Relaxed structures: InGaO3

In InGaO3, one In atom in 8 was replaced by Sn or W. All runs used one cell of 40 atoms, in which the atoms and the lattice relaxed.

Sn substituting for In in InGaO3 (R32), 1 in 8, relaxed in PBEsol (VASP):
{"group": "R3", "cell": {"a": 10.595, "c": 13.97}, "sites": [["Ga", "3a", 0, 0, 0.1049], ["Ga", "3a", 0, 0, 0.8949], ["Ga", "9b", 0.1662, 0.8306, 0.4388], ["Ga", "9b", 0.1666, 0.334, 0.2265], ["In", "3a", 0, 0, 0.6164], ["In", "9b", 0.1663, 0.3358, 0.7248], ["In", "9b", 0.1665, 0.334, 0.9405], ["O", "9b", 0.0014, 0.8619, 0.9994], ["O", "9b", 0.0018, 0.1582, 0.4991], ["O", "9b", 0.0045, 0.1713, 0.8321], ["O", "9b", 0.0066, 0.6714, 0.8336], ["O", "9b", 0.0241, 0.8387, 0.3364], ["O", "9b", 0.0303, 0.3336, 0.3317], ["O", "9b", 0.1622, 0.6945, 0.3327], ["O", "9b", 0.1655, 0.4953, 0.8328], ["Sn", "3a", 0, 0, 0.3987]]}

W substituting for In in InGaO3 (R32), 1 in 8, spin-polarized, relaxed in PBEsol (VASP):
{"group": "R3", "cell": {"a": 10.589, "c": 13.903}, "sites": [["Ga", "3a", 0, 0, 0.1056], ["Ga", "3a", 0, 0, 0.8946], ["Ga", "9b", 0.1654, 0.334, 0.2254], ["Ga", "9b", 0.1672, 0.8307, 0.4385], ["In", "3a", 0, 0, 0.6143], ["In", "9b", 0.1664, 0.3358, 0.7247], ["In", "9b", 0.1677, 0.831, 0.9419], ["O", "9b", 0.0007, 0.1607, 0.497], ["O", "9b", 0.002, 0.862, 0.9994], ["O", "9b", 0.0054, 0.1714, 0.8317], ["O", "9b", 0.0073, 0.6715, 0.8337], ["O", "9b", 0.0236, 0.8441, 0.3402], ["O", "9b", 0.0307, 0.3345, 0.3305], ["O", "9b", 0.1621, 0.6943, 0.3312], ["O", "9b", 0.1662, 0.4954, 0.8329], ["W", "3a", 0, 0, 0.4042]]}
